Relaxed structures: Hf2ZrC2N

In Hf2ZrC2N, every Zr atom was replaced by Nb or Mo. Each began in the structure of Hf2ZrC2N, and the atoms and the lattice relaxed within its symmetry.

Hf2ZrC2N (I4mm), relaxed in PBEsol (VASP):
{"group": "I4mm", "cell": {"a": 3.245, "c": 13.783}, "sites": [["C", "2a", 0, 0, 0.5026], ["C", "2a", 0, 0, 0.832], ["Hf", "2a", 0, 0, 0.0003], ["Hf", "2a", 0, 0, 0.6663], ["N", "2a", 0, 0, 0.1652], ["Zr", "2a", 0, 0, 0.3336]]}

Hf2NbC2N (I4mm), relaxed in PBEsol (VASP):
{"group": "I4mm", "cell": {"a": 3.184, "c": 13.64}, "sites": [["C", "2a", 0, 0, 0.5], ["C", "2a", 0, 0, 0.8323], ["Hf", "2a", 0, 0, 0.6664], ["Hf", "2a", 0, 0, 0.9976], ["N", "2a", 0, 0, 0.1671], ["Nb", "2a", 0, 0, 0.3366]]}

Hf2NbC2N (I4mm), held on the lattice of Hf2ZrC2N, relaxed in PBEsol (VASP):
{"group": "I4mm", "cell": {"a": 3.245, "c": 13.783}, "sites": [["C", "2a", 0, 0, 0.4998], ["C", "2a", 0, 0, 0.8325], ["Hf", "2a", 0, 0, 0.6664], ["Hf", "2a", 0, 0, 0.9974], ["N", "2a", 0, 0, 0.167], ["Nb", "2a", 0, 0, 0.3369]]}
